Relaxed structures: Mg2TiSnO6

One point defect at a time was put into Mg2TiSnO6: Sn vacancy; H interstitial. The perfect cell has 40 atoms. Its lattice was held, and the atoms relaxed.

A neutral Sn vacancy in Mg2TiSnO6 (R3), 40-atom cell, spin-polarized, relaxed in PBEsol (VASP):
{"group": "R3", "cell": {"a": 10.341, "c": 13.964}, "sites": [["Mg", "3a", 0, 0, 0.3572], ["Mg", "3a", 0, 0, 0.6651], ["Mg", "9b", 0.166, 0.8303, 0.6917], ["Mg", "9b", 0.1689, 0.8309, 0.9778], ["O", "9b", 0.0019, 0.1465, 0.2466], ["O", "9b", 0.0187, 0.6813, 0.5788], ["O", "9b", 0.0192, 0.3477, 0.0858], ["O", "9b", 0.0213, 0.1855, 0.5845], ["O", "9b", 0.022, 0.8491, 0.0828], ["O", "9b", 0.1399, 0.4466, 0.5819], ["O", "9b", 0.1569, 0.6745, 0.0871], ["O", "9b", 0.1697, 0.157, 0.7449], ["Sn", "9b", 0.1668, 0.3365, 0.1876], ["Ti", "3a", 0, 0, 0.1433], ["Ti", "9b", 0.1694, 0.8222, 0.4765]]}

A neutral H interstitial in Mg2TiSnO6 (R3), 40-atom cell, spin-polarized, relaxed in PBEsol (VASP):
41
Lattice="5.1707 2.9853 -4.6546 0 5.9707 4.6546 5.1707 -2.9853 4.6546" pbc="T T T"
Sn 5.23 2.969 -2.578
O 4.458 1.558 -1.186
O 4.255 4.301 -1.208
O 6.77 3.117 -1.144
Mg 2.582 1.462 -0.257
Mg 7.699 1.489 -0.325
Mg 5.162 5.976 -0.297
Mg 5.139 2.968 0.345
O 3.324 0.168 1.221
O 1.056 1.492 1.21
O 6.244 1.49 1.201
O 8.529 2.702 1.206
O 3.337 2.795 1.22
O 5.849 4.658 1.188
O 3.612 5.993 1.164
O 5.935 7.28 1.193
O 8.449 -0.05 1.262
Sn 7.753 4.51 1.885
H 7.935 -0.505 2.004
Sn 5.17 -0.03 2.007
Sn 2.565 4.496 2.007
Ti 5.163 5.941 2.615
Ti 2.609 1.513 2.651
Ti 7.728 1.603 2.656
O 6.817 0.04 3.393
O 6.978 3.059 3.442
O 9.329 4.57 3.428
O 6.853 5.802 3.439
O 4.455 -1.462 3.501
O 4.293 1.299 3.482
O 1.887 3.042 3.479
O 4.162 4.594 3.464
O 1.69 5.793 3.468
Mg 5.135 2.991 4.38
Mg 7.716 4.372 4.795
Mg 5.175 -0.027 4.968
Mg 2.569 4.502 4.958
O 5.897 1.644 5.839
O 3.684 3.071 5.847
O 5.987 4.292 5.848
Ti 5.152 2.974 7.289
